Relaxed structures: BaLaCuS2Se

In BaLaCuS2Se, every Cu atom was replaced by Ag or Au. Each began in the structure of BaLaCuS2Se, and the atoms and the lattice relaxed within its symmetry.

BaLaCuS2Se (Cmcm), relaxed in HSE06:
{"group": "Cmcm", "cell": {"a": 4.188, "b": 13.815, "c": 11.123}, "sites": [["Ba", "4c", 0, 0.2407, 0.75], ["Cu", "4c", 0, 0.4723, 0.25], ["La", "4a", 0, 0, 0], ["S", "8f", 0, 0.3716, 0.08], ["Se", "4c", 0, 0.0786, 0.25]]}

BaLaCuS2Se (Cmcm), relaxed in r2SCAN+D4:
{"group": "Cmcm", "cell": {"a": 4.177, "b": 13.688, "c": 11.078}, "sites": [["Ba", "4c", 0, 0.2437, 0.75], ["Cu", "4c", 0, 0.4685, 0.25], ["La", "4a", 0, 0, 0], ["S", "8f", 0, 0.3692, 0.0797], ["Se", "4c", 0, 0.0752, 0.25]]}

BaLaAgS2Se (Cmcm), unstable to distortion according to a learned potential, relaxed in PBEsol:
{"group": "Cmcm", "cell": {"a": 4.218, "b": 13.824, "c": 10.926}, "sites": [["Ag", "4c", 0, 0.475, 0.25], ["Ba", "4c", 0, 0.2395, 0.75], ["La", "4a", 0, 0, 0], ["S", "8f", 0, 0.3668, 0.0673], ["Se", "4c", 0, 0.0886, 0.25]]}

BaLaAgS2Se (Cmcm), unstable to distortion according to a learned potential, relaxed in r2SCAN:
{"group": "Cmcm", "cell": {"a": 4.281, "b": 14.068, "c": 11.099}, "sites": [["Ag", "4c", 0, 0.4749, 0.25], ["Ba", "4c", 0, 0.2399, 0.75], ["La", "4a", 0, 0, 0], ["S", "8f", 0, 0.368, 0.0669], ["Se", "4c", 0, 0.088, 0.25]]}

BaLaAuS2Se (Cmcm), unstable to distortion according to a learned potential, relaxed in PBEsol:
{"group": "Cmcm", "cell": {"a": 4.191, "b": 13.836, "c": 10.867}, "sites": [["Au", "4c", 0, 0.4699, 0.25], ["Ba", "4c", 0, 0.2396, 0.75], ["La", "4a", 0, 0, 0], ["S", "8f", 0, 0.3646, 0.0659], ["Se", "4c", 0, 0.0877, 0.25]]}

BaLaAuS2Se (Cmcm), unstable to distortion according to a learned potential, relaxed in r2SCAN:
{"group": "Cmcm", "cell": {"a": 4.251, "b": 14.067, "c": 11.034}, "sites": [["Au", "4c", 0, 0.4674, 0.25], ["Ba", "4c", 0, 0.2404, 0.75], ["La", "4a", 0, 0, 0], ["S", "8f", 0, 0.3656, 0.0652], ["Se", "4c", 0, 0.0864, 0.25]]}

BaLaAuS2Se (Cmcm), unstable to distortion according to a learned potential, relaxed in r2SCAN+D4:
{"group": "Cmcm", "cell": {"a": 4.237, "b": 13.983, "c": 10.976}, "sites": [["Au", "4c", 0, 0.4667, 0.25], ["Ba", "4c", 0, 0.241, 0.75], ["La", "4a", 0, 0, 0], ["S", "8f", 0, 0.3644, 0.0642], ["Se", "4c", 0, 0.0863, 0.25]]}
